Relaxed structures: SnWO5

In SnWO5, every Sn atom was replaced by Si or Pb. Each began in the structure of SnWO5, and the atoms and the lattice relaxed within its symmetry.

SnWO5 (Cm), relaxed in r2SCAN (VASP):
{"group": "Cm", "cell": {"a": 13.377, "b": 3.801, "c": 3.871, "beta": 90.32}, "sites": [["O", "2a", 0.0135, 0, 0.9933], ["O", "2a", 0.1507, 0, 0.5058], ["O", "2a", 0.169, 0.5, 0.9997], ["O", "2a", 0.2981, 0, 0.9889], ["O", "2a", 0.3643, 0.5, 0.4826], ["Sn", "2a", 0.3579, 0.5, 0.9813], ["W", "2a", 0.1466, 0, 0.0485]]}

SnWO5 (Cm), relaxed in PBEsol (Quantum ESPRESSO):
{"group": "Cm", "cell": {"a": 13.469, "b": 3.778, "c": 3.861, "beta": 90.32}, "sites": [["O", "2a", 0.0136, 0, 0.994], ["O", "2a", 0.1496, 0, 0.5053], ["O", "2a", 0.1673, 0.5, 0.9994], ["O", "2a", 0.2957, 0, 0.9889], ["O", "2a", 0.3717, 0.5, 0.4832], ["Sn", "2a", 0.3573, 0.5, 0.9817], ["W", "2a", 0.1448, 0, 0.0475]]}

SnWO5 (Cm), relaxed in AM05 (SIESTA):
{"group": "Cm", "cell": {"a": 13.763, "b": 3.788, "c": 3.861, "beta": 90.4}, "sites": [["O", "2a", 0.0134, 0, 0.9952], ["O", "2a", 0.1486, 0, 0.5053], ["O", "2a", 0.1655, 0.5, 0.9975], ["O", "2a", 0.2919, 0, 0.9903], ["O", "2a", 0.3835, 0.5, 0.4855], ["Sn", "2a", 0.3551, 0.5, 0.9837], ["W", "2a", 0.1419, 0, 0.0426]]}

SiWO5 (Amm2), unstable to distortion according to a learned potential, relaxed in r2SCAN (VASP):
{"group": "Amm2", "cell": {"a": 3.647, "b": 3.666, "c": 11.969}, "sites": [["O", "2a", 0, 0, 0.0045], ["O", "2a", 0, 0, 0.3092], ["O", "2a", 0, 0, 0.68], ["O", "2b", 0.5, 0, 0.1523], ["O", "2b", 0.5, 0, 0.8518], ["Si", "2a", 0, 0, 0.1485], ["W", "2a", 0, 0, 0.8537]]}

PbWO5 (Cm), unstable to distortion according to a learned potential, relaxed in PBEsol (Quantum ESPRESSO):
{"group": "Cm", "cell": {"a": 14.433, "b": 3.771, "c": 3.881, "beta": 90.49}, "sites": [["O", "2a", 0.0171, 0, 0.9954], ["O", "2a", 0.1465, 0, 0.5023], ["O", "2a", 0.1597, 0.5, 0.9969], ["O", "2a", 0.2832, 0, 0.989], ["O", "2a", 0.4012, 0.5, 0.4873], ["Pb", "2a", 0.3545, 0.5, 0.9849], ["W", "2a", 0.1378, 0, 0.0442]]}

PbWO5 (Cm), unstable to distortion according to a learned potential, relaxed in AM05 (SIESTA):
{"group": "Cm", "cell": {"a": 14.811, "b": 3.784, "c": 3.875, "beta": 90.48}, "sites": [["O", "2a", 0.0186, 0, 0.9967], ["O", "2a", 0.1462, 0, 0.5029], ["O", "2a", 0.1591, 0.5, 0.9957], ["O", "2a", 0.2803, 0, 0.989], ["O", "2a", 0.4065, 0.5, 0.4894], ["Pb", "2a", 0.3526, 0.5, 0.9869], ["W", "2a", 0.1367, 0, 0.0394]]}

PbWO5 (Cm), held on the lattice of SnWO5, relaxed in r2SCAN (VASP):
{"group": "Cm", "cell": {"a": 13.377, "b": 3.801, "c": 3.871, "beta": 90.32}, "sites": [["O", "2a", 0.0131, 0, 0.9874], ["O", "2a", 0.1487, 0, 0.5188], ["O", "2a", 0.1631, 0.5, 0.0146], ["O", "2a", 0.2899, 0, 0.9863], ["O", "2a", 0.3901, 0.5, 0.467], ["Pb", "2a", 0.3532, 0.5, 0.9631], ["W", "2a", 0.142, 0, 0.0627]]}

PbWO5 (Cm), held on the lattice of SnWO5, relaxed in PBEsol (Quantum ESPRESSO):
{"group": "Cm", "cell": {"a": 13.469, "b": 3.778, "c": 3.861, "beta": 90.33}, "sites": [["O", "2a", 0.0132, 0, 0.9875], ["O", "2a", 0.1473, 0, 0.5179], ["O", "2a", 0.1619, 0.5, 0.0143], ["O", "2a", 0.2875, 0, 0.9854], ["O", "2a", 0.3964, 0.5, 0.4686], ["Pb", "2a", 0.353, 0.5, 0.9646], ["W", "2a", 0.1407, 0, 0.0617]]}

PbWO5 (Cm), held on the lattice of SnWO5, relaxed in AM05 (SIESTA):
{"group": "Cm", "cell": {"a": 13.765, "b": 3.787, "c": 3.861, "beta": 90.41}, "sites": [["O", "2a", 0.0135, 0, 0.989], ["O", "2a", 0.1466, 0, 0.5178], ["O", "2a", 0.1608, 0.5, 0.0117], ["O", "2a", 0.2845, 0, 0.9908], ["O", "2a", 0.4031, 0.5, 0.4692], ["Pb", "2a", 0.3523, 0.5, 0.9643], ["W", "2a", 0.1392, 0, 0.0573]]}
